Relaxed structures: Ni

Shear strain was applied to pure Ni between [0001] and [1-100]. The strain is the decrease of the right angle between them, in hundredths of a radian. Only the atoms relaxed in the strained cells.

Ni (P63/mmc), spin-polarized, relaxed in rev-vdW-DF2 (VASP):
{"group": "P6_3/mmc", "cell": {"a": 2.466, "c": 4.052}, "sites": [["Ni", "2c", "1/3", "2/3", 0.25]]}

Ni (P63/mmc), spin-polarized, relaxed in rMS-RPBEl (VASP):
{"group": "P6_3/mmc", "cell": {"a": 2.445, "c": 4.09}, "sites": [["Ni", "2c", "1/3", "2/3", 0.25]]}

Ni (P63/mmc), +0.75% shear strain between [0001] and [1-100], spin-polarized, relaxed in r2SCAN (VASP):
{"group": "C2/m", "cell": {"a": 4.236, "b": 2.446, "c": 4.074, "beta": 90.43}, "sites": [["Ni", "4i", 0.1667, 0.5, 0.25]]}

Ni (P63/mmc), +0.75% shear strain between [0001] and [1-100], spin-polarized, relaxed in PBEsol (Quantum ESPRESSO):
{"group": "C2/m", "cell": {"a": 4.239, "b": 2.447, "c": 4.015, "beta": 90.43}, "sites": [["Ni", "4i", 0.1667, 0.5, 0.25]]}

Ni (P63/mmc), +0.75% shear strain between [0001] and [1-100], spin-polarized, relaxed in rev-vdW-DF2 (VASP):
{"group": "C2/m", "cell": {"a": 4.271, "b": 2.466, "c": 4.053, "beta": 90.43}, "sites": [["Ni", "4i", 0.1667, 0.5, 0.25]]}

Ni (P63/mmc), +0.75% shear strain between [0001] and [1-100], spin-polarized, relaxed in rMS-RPBEl (VASP):
{"group": "C2/m", "cell": {"a": 4.235, "b": 2.445, "c": 4.09, "beta": 90.43}, "sites": [["Ni", "4i", 0.1667, 0.5, 0.25]]}

Ni (P63/mmc), +1.5% shear strain between [0001] and [1-100], spin-polarized, relaxed in r2SCAN (VASP):
{"group": "C2/m", "cell": {"a": 4.236, "b": 2.446, "c": 4.074, "beta": 90.86}, "sites": [["Ni", "4i", 0.1669, 0.5, 0.25]]}

Ni (P63/mmc), +1.5% shear strain between [0001] and [1-100], spin-polarized, relaxed in PBEsol (Quantum ESPRESSO):
{"group": "C2/m", "cell": {"a": 4.239, "b": 2.447, "c": 4.015, "beta": 90.86}, "sites": [["Ni", "4i", 0.1668, 0.5, 0.25]]}

Ni (P63/mmc), +1.5% shear strain between [0001] and [1-100], spin-polarized, relaxed in rev-vdW-DF2 (VASP):
{"group": "C2/m", "cell": {"a": 4.271, "b": 2.466, "c": 4.053, "beta": 90.86}, "sites": [["Ni", "4i", 0.1668, 0.5, 0.25]]}

Ni (P63/mmc), +1.5% shear strain between [0001] and [1-100], spin-polarized, relaxed in rMS-RPBEl (VASP):
{"group": "C2/m", "cell": {"a": 4.235, "b": 2.445, "c": 4.09, "beta": 90.86}, "sites": [["Ni", "4i", 0.1667, 0.5, 0.25]]}

Ni (P63/mmc), +2.25% shear strain between [0001] and [1-100], spin-polarized, relaxed in r2SCAN (VASP):
{"group": "C2/m", "cell": {"a": 4.236, "b": 2.446, "c": 4.074, "beta": 91.29}, "sites": [["Ni", "4i", 0.1672, 0.5, 0.25]]}

Ni (P63/mmc), +2.25% shear strain between [0001] and [1-100], spin-polarized, relaxed in PBEsol (Quantum ESPRESSO):
{"group": "C2/m", "cell": {"a": 4.239, "b": 2.447, "c": 4.015, "beta": 91.29}, "sites": [["Ni", "4i", 0.167, 0.5, 0.25]]}

Ni (P63/mmc), +2.25% shear strain between [0001] and [1-100], spin-polarized, relaxed in rev-vdW-DF2 (VASP):
{"group": "C2/m", "cell": {"a": 4.272, "b": 2.466, "c": 4.053, "beta": 91.29}, "sites": [["Ni", "4i", 0.167, 0.5, 0.25]]}

Ni (P63/mmc), +2.25% shear strain between [0001] and [1-100], spin-polarized, relaxed in rMS-RPBEl (VASP):
{"group": "C2/m", "cell": {"a": 4.235, "b": 2.445, "c": 4.091, "beta": 91.29}, "sites": [["Ni", "4i", 0.1668, 0.5, 0.25]]}
